Relaxed structures: Ag

In pure Ag, one Ag atom in 36 (site 2 of 2) was replaced by Cd or Pt. All runs used one cell of 36 atoms, in which the atoms and the lattice relaxed.

Cd substituting for Ag (site 2 of 2) in Ag (P63/mmc), 1 in 36, relaxed in PBE (Quantum ESPRESSO):
{"group": "P-6m2", "cell": {"a": 8.837, "c": 9.55}, "sites": [["Ag", "1c", "1/3", "2/3", 0], ["Ag", "1e", "2/3", "1/3", 0], ["Ag", "3k", 0.1111, 0.5555, 0.5], ["Ag", "3k", 0.1112, 0.2224, 0.5], ["Ag", "3k", 0.4451, 0.2225, 0.5], ["Ag", "6l", 0.3349, 0.0002, 0], ["Ag", "6n", 0.2223, 0.4447, 0.2498], ["Ag", "6n", 0.2235, 0.1117, 0.2511], ["Ag", "6n", 0.5556, 0.1112, 0.2502], ["Cd", "1a", 0, 0, 0]]}

Pt substituting for Ag (site 2 of 2) in Ag (P63/mmc), 1 in 36, relaxed in PBE (Quantum ESPRESSO):
{"group": "P-6m2", "cell": {"a": 8.805, "c": 9.546}, "sites": [["Ag", "1c", "1/3", "2/3", 0], ["Ag", "1e", "2/3", "1/3", 0], ["Ag", "3k", 0.1109, 0.5554, 0.5], ["Ag", "3k", 0.1111, 0.2222, 0.5], ["Ag", "3k", 0.4429, 0.2215, 0.5], ["Ag", "6l", 0.0003, 0.3318, 0], ["Ag", "6n", 0.2205, 0.1102, 0.2482], ["Ag", "6n", 0.2226, 0.4453, 0.2506], ["Ag", "6n", 0.5555, 0.1111, 0.2501], ["Pt", "1a", 0, 0, 0]]}
